Relaxed structures: YGaO2Se

In YGaO2Se, a fraction x of the Y atoms was replaced by Sc. Every composition used one cell of 10 atoms with 2 of these sites, and the atoms and the lattice relaxed.

YScGa2O4Se2 (I4mm), relaxed in PBEsol:
{"group": "I4mm", "cell": {"a": 5.228, "c": 11.407}, "sites": [["Ga", "4b", 0, 0.5, 0.1794], ["O", "8c", 0.2458, 0.2458, 0.1164], ["Sc", "2a", 0, 0, 0.0239], ["Se", "4b", 0, 0.5, 0.3858], ["Y", "2a", 0, 0, 0.5043]]}

ScGaO2Se (P4mm), relaxed in r2SCAN:
{"group": "P4mm", "cell": {"a": 3.643, "c": 5.671}, "sites": [["Ga", "1a", 0, 0, 0.3595], ["O", "2c", 0, 0.5, 0.2289], ["Sc", "1b", 0.5, 0.5, 0.0341], ["Se", "1a", 0, 0, 0.7731]]}

ScGaO2Se (P4mm), relaxed in PBEsol:
{"group": "P4mm", "cell": {"a": 3.631, "c": 5.649}, "sites": [["Ga", "1a", 0, 0, 0.361], ["O", "2c", 0, 0.5, 0.227], ["Sc", "1b", 0.5, 0.5, 0.0327], ["Se", "1a", 0, 0, 0.7766]]}
